Crystal record: PdSi2P3 (Imm2)

PdSi2P3 was modelled from NiSi2P3 (Imm2) by replacing Ni by Pd.

We optimised the atoms and lattice with plane-wave r2SCAN, keeping the symmetry. For comparison we relaxed it with PBEsol.

Computing times, on virtual CPUs of a shared AMD EPYC server
Method | k-points | One run
r2SCAN | 12×12×12 | 3 min on 1 CPU
PBEsol | 12×12×12 | 1.8 min on 1 CPU
r2SCAN (second run) | 12×12×12 | 87 s on 1 CPU
HSE06 | 11×11×11 | 1.7 min on 12 CPUs
PBEsol+DMFT (w2dynamics) | 10×10×10 | not given
One run is the wall time to compute the 6-atom cell from scratch, at fixed geometry with those k-points, plus any analysis of its bands, orbitals and charges, which differs between methods. DMFT's k-points and times are for primitive cells, which can have fewer atoms, and one run covers its bands and all the iterations of its loop.

The formation energy's elemental references include orthorhombic P. The plasma energy is the unscreened one, from the bands' slopes on the Fermi surface, which was sampled on a fine grid of its own, and not on the k-mesh. It is not the plasmon's energy, which is shifted by transitions between bands. Among metals that have been measured, Drude fits to optical data mostly come within 10% of such values for simple and noble metals. They are up to about 40% lower for transition metals and their compounds, and lower still for strongly correlated ones. The mean over directions is a root mean square. The product ρλ of resistivity and mean free path follows from the Fermi surface alone, which was sampled on a fine grid of its own, and not on the k-mesh. It assumes one mean free path λ for all electrons, and gives neither ρ nor λ by itself. The smaller it is, the less resistivity a thin film's or wire's surfaces add. As a guide to real films it is rough: among metals that have been measured, fits to resistivity against thickness match it for some, and are larger for most, at times tenfold. The mean over directions is a harmonic one.

The crystal is orthorhombic (Imm2). Its primitive cell in extended XYZ format, in Å:
6
Lattice="-3.5471 0 0 0 0 -5.4835 1.7735 -5.6543 -2.7417" pbc="T T T"
Si -1.774 -1.894 -2.795
Si 0 -3.761 -5.536
P -1.774 0 -4.012
P -1.774 -3.725 -4.141
P 0 -1.929 -1.399
Pd 0 0 -5.461

Property | Method and value
Formation energy (eV/atom) | r2SCAN gives −0.307, PBEsol gives −0.295
Volume per atom (Å³) | r2SCAN gives 18.33, PBEsol gives 18.12
Drude plasma energy (mean over directions), in eV | r2SCAN gives 2.12, PBEsol gives 2.14
Resistivity times mean free path, ρλ (mean over directions), in 10⁻¹⁶ Ω m² | r2SCAN gives 57.7, PBEsol gives 53.7

It has no band gap in r2SCAN, and the states at the Fermi level are mainly P p and Pd d. It has none in HSE06 either. Dynamical mean-field theory (PBEsol+DMFT in w2dynamics; U = 5.1 eV and J = 0.7 eV on Pd d; a static U of 2 eV on P p) describes the paramagnet at 600 K. Such results depend on U and J, and some true Mott insulators stay metals. The paramagnet is a Fermi liquid. It has a mass enhancement of 1.0 and no large unscreened d moment.

At 0 K, PBEsol finds an imaginary vibration in a supercell of 384 atoms, which may only come from too few k-points.